Relaxed structures: Sr2Ir2GaSi

One point defect at a time was put into Sr2Ir2GaSi: Ir-on-Ga antisite; Ir vacancy; Ar interstitial. The perfect cell has 24 atoms. Its lattice was held, and the atoms relaxed.

Sr2Ir2GaSi (P4mm), relaxed in r2SCAN+SOC (our DFT code):
{"group": "P4mm", "cell": {"a": 4.235, "c": 7.798}, "sites": [["Ga", "1a", 0, 0, 0.491], ["Ir", "2c", 0, 0.5, 0.3124], ["Si", "1b", 0.5, 0.5, 0.17], ["Sr", "1a", 0, 0, 0.0048], ["Sr", "1b", 0.5, 0.5, 0.6314]]}

Sr2Ir2GaSi (P4mm), relaxed in LDA (SIESTA):
{"group": "P4mm", "cell": {"a": 4.187, "c": 7.378}, "sites": [["Ga", "1a", 0, 0, 0.5041], ["Ir", "2c", 0, 0.5, 0.3122], ["Si", "1b", 0.5, 0.5, 0.1572], ["Sr", "1a", 0, 0, 0.9954], ["Sr", "1b", 0.5, 0.5, 0.641]]}

A neutral Ir-on-Ga antisite in Sr2Ir2GaSi (P4mm), 24-atom cell, relaxed in r2SCAN (our DFT code):
{"group": "I4mm", "cell": {"a": 8.484, "c": 15.508}, "sites": [["Ga", "2a", 0, 0, 0.756], ["Ga", "4b", 0, 0.5, 0.2596], ["Ir", "2a", 0, 0, 0.2243], ["Ir", "8d", 0, 0.2436, 0.3447], ["Ir", "8d", 0, 0.2484, 0.8455], ["Si", "8c", 0.2488, 0.2488, 0.4153], ["Sr", "2a", 0, 0, 0.0065], ["Sr", "2a", 0, 0, 0.4978], ["Sr", "4b", 0, 0.5, 0.4961], ["Sr", "8c", 0.2412, 0.2412, 0.1844]]}

A neutral Ir-on-Ga antisite in Sr2Ir2GaSi (P4mm), 24-atom cell, relaxed in PBEsol (our DFT code):
{"group": "I4mm", "cell": {"a": 8.421, "c": 15.221}, "sites": [["Ga", "2a", 0, 0, 0.7535], ["Ga", "4b", 0, 0.5, 0.2564], ["Ir", "2a", 0, 0, 0.2258], ["Ir", "8d", 0, 0.2432, 0.344], ["Ir", "8d", 0, 0.2488, 0.8457], ["Si", "8c", 0.2486, 0.2486, 0.4182], ["Sr", "2a", 0, 0, 0.0073], ["Sr", "2a", 0, 0, 0.4998], ["Sr", "4b", 0, 0.5, 0.4982], ["Sr", "8c", 0.2422, 0.2422, 0.1822]]}

A neutral Ir-on-Ga antisite in Sr2Ir2GaSi (P4mm), 24-atom cell, relaxed in r2SCAN+SOC (our DFT code):
{"group": "I4mm", "cell": {"a": 8.469, "c": 15.597}, "sites": [["Ga", "2a", 0, 0, 0.756], ["Ga", "4b", 0, 0.5, 0.2595], ["Ir", "2a", 0, 0, 0.227], ["Ir", "8d", 0, 0.2433, 0.344], ["Ir", "8d", 0, 0.2482, 0.8456], ["Si", "8c", 0.2487, 0.2487, 0.4155], ["Sr", "2a", 0, 0, 0.0069], ["Sr", "2a", 0, 0, 0.4972], ["Sr", "4b", 0, 0.5, 0.4961], ["Sr", "8c", 0.2427, 0.2427, 0.1844]]}

A neutral Ir vacancy in Sr2Ir2GaSi (P4mm), 24-atom cell, relaxed in r2SCAN (our DFT code):
{"group": "Imm2", "cell": {"a": 8.484, "b": 8.484, "c": 15.508}, "sites": [["Ga", "4d", 0, 0.2554, 0.75], ["Ga", "4d", 0, 0.2662, 0.2716], ["Ir", "2a", 0, 0, 0.3478], ["Ir", "2a", 0, 0, 0.839], ["Ir", "2b", 0, 0.5, 0.8446], ["Ir", "8e", 0.243, 0.2533, 0.8437], ["Si", "4c", 0.2432, 0.5, 0.4011], ["Si", "4c", 0.2462, 0.5, 0.9193], ["Sr", "4c", 0.241, 0, 0.188], ["Sr", "4c", 0.2488, 0.5, 0.1828], ["Sr", "4d", 0, 0.2444, 0.9965], ["Sr", "4d", 0, 0.259, 0.4937]]}

A neutral Ir vacancy in Sr2Ir2GaSi (P4mm), 24-atom cell, relaxed in PBEsol (our DFT code):
{"group": "Imm2", "cell": {"a": 8.421, "b": 8.421, "c": 15.221}, "sites": [["Ga", "4d", 0, 0.2554, 0.7469], ["Ga", "4d", 0, 0.2704, 0.2708], ["Ir", "2a", 0, 0, 0.3474], ["Ir", "2a", 0, 0, 0.839], ["Ir", "2b", 0, 0.5, 0.8449], ["Ir", "8e", 0.2421, 0.2544, 0.8436], ["Si", "4c", 0.2408, 0.5, 0.4025], ["Si", "4c", 0.2468, 0.5, 0.9225], ["Sr", "4c", 0.2399, 0, 0.1866], ["Sr", "4c", 0.25, 0.5, 0.1801], ["Sr", "4d", 0, 0.2442, 0.9981], ["Sr", "4d", 0, 0.2592, 0.4957]]}

A neutral Ir vacancy in Sr2Ir2GaSi (P4mm), 24-atom cell, relaxed in r2SCAN+SOC (our DFT code):
{"group": "Imm2", "cell": {"a": 8.469, "b": 8.469, "c": 15.597}, "sites": [["Ga", "4d", 0, 0.2554, 0.7497], ["Ga", "4d", 0, 0.2665, 0.2722], ["Ir", "2a", 0, 0, 0.3479], ["Ir", "2a", 0, 0, 0.8388], ["Ir", "2b", 0, 0.5, 0.8445], ["Ir", "8e", 0.2426, 0.2535, 0.8436], ["Si", "4c", 0.2432, 0.5, 0.4009], ["Si", "4c", 0.2461, 0.5, 0.9193], ["Sr", "4c", 0.2406, 0, 0.1883], ["Sr", "4c", 0.2487, 0.5, 0.1832], ["Sr", "4d", 0, 0.2443, 0.9962], ["Sr", "4d", 0, 0.2589, 0.4935]]}

A neutral Ir vacancy in Sr2Ir2GaSi (P4mm), 24-atom cell, relaxed in LDA (SIESTA):
{"group": "Imm2", "cell": {"a": 8.374, "b": 8.374, "c": 14.756}, "sites": [["Ga", "4d", 0, 0.2305, 0.2668], ["Ga", "4d", 0, 0.2446, 0.7429], ["Ir", "2a", 0, 0, 0.8452], ["Ir", "2b", 0, 0.5, 0.3476], ["Ir", "2b", 0, 0.5, 0.8391], ["Ir", "8e", 0.2419, 0.2453, 0.8437], ["Si", "4c", 0.2405, 0, 0.4054], ["Si", "4c", 0.247, 0, 0.9267], ["Sr", "4c", 0.2401, 0.5, 0.1839], ["Sr", "4c", 0.2494, 0, 0.1777], ["Sr", "4d", 0, 0.2401, 0.4981], ["Sr", "4d", 0, 0.2563, 0.0012]]}

A neutral Ar interstitial in Sr2Ir2GaSi (P4mm), 24-atom cell, relaxed in r2SCAN (our DFT code):
25
Lattice="0 8.4839 0 -8.4839 0 0 4.2419 4.2419 7.7538" pbc="T T T"
Ar 0 2.121 1.362
Sr -6.372 6.363 2.84
Sr -2.112 6.363 2.84
Sr -6.206 2.121 2.963
Sr -2.278 2.121 2.963
Ga 0 4.264 3.943
Ga 0 8.461 3.943
Ga -4.242 4.305 3.961
Ga -4.242 8.421 3.961
Ir -2.112 4.252 5.332
Ir 2.112 4.252 5.332
Ir 0 6.363 5.346
Ir -2.112 8.473 5.332
Ir 2.112 8.473 5.332
Ir -4.242 10.605 5.31
Ir 0 10.605 5.291
Ir -4.242 6.363 5.378
Si -2.079 10.605 6.414
Si 2.079 10.605 6.414
Si -2.109 6.363 6.458
Si 2.109 6.363 6.458
Sr -4.242 8.684 7.624
Sr -4.242 12.525 7.624
Sr 0 4.24 7.733
Sr 0 8.486 7.733

A neutral Ar interstitial in Sr2Ir2GaSi (P4mm), 24-atom cell, relaxed in PBEsol (our DFT code):
25
Lattice="0 8.4214 0 -8.4214 0 0 4.2107 4.2107 7.6103" pbc="T T T"
Sr -4.211 4.213 0.007
Sr -4.211 8.42 0.007
Ar 0 2.105 1.336
Sr -6.324 6.316 2.758
Sr -2.097 6.316 2.758
Sr -6.151 2.105 2.881
Sr -2.27 2.105 2.881
Ga 0 4.235 3.828
Ga 0 8.397 3.828
Ga -4.211 4.278 3.853
Ga -4.211 8.354 3.853
Ir -2.096 4.222 5.233
Ir 2.096 4.222 5.233
Ir 0 6.316 5.245
Ir -2.096 8.41 5.233
Ir 2.096 8.41 5.233
Ir -4.211 10.527 5.21
Ir 0 10.527 5.185
Ir -4.211 6.316 5.29
Si -2.061 10.527 6.331
Si 2.061 10.527 6.331
Si -2.09 6.316 6.382
Si 2.09 6.316 6.382
Sr -4.211 8.631 7.511
Sr -4.211 12.423 7.511

A neutral Ar interstitial in Sr2Ir2GaSi (P4mm), 24-atom cell, relaxed in r2SCAN+SOC (our DFT code):
25
Lattice="0 8.4692 0 -8.4692 0 0 4.2346 4.2346 7.7984" pbc="T T T"
Ar 0 2.117 1.37
Sr -6.361 6.352 2.863
Sr -2.108 6.352 2.863
Sr -6.198 2.117 2.988
Sr -2.271 2.117 2.988
Ga -4.235 4.297 3.987
Ga 0 4.257 3.968
Ga -4.235 8.407 3.987
Ga 0 8.447 3.968
Ir -4.235 10.586 5.34
Ir 0 10.586 5.32
Ir -2.108 4.245 5.362
Ir 2.108 4.245 5.362
Ir -4.235 6.352 5.408
Ir 0 6.352 5.375
Ir -2.108 8.459 5.362
Ir 2.108 8.459 5.362
Si -2.075 10.586 6.448
Si 2.075 10.586 6.448
Si -2.105 6.352 6.493
Si 2.105 6.352 6.493
Sr -4.235 8.667 7.662
Sr -4.235 12.506 7.662
Sr 0 4.231 7.772
Sr 0 8.473 7.772
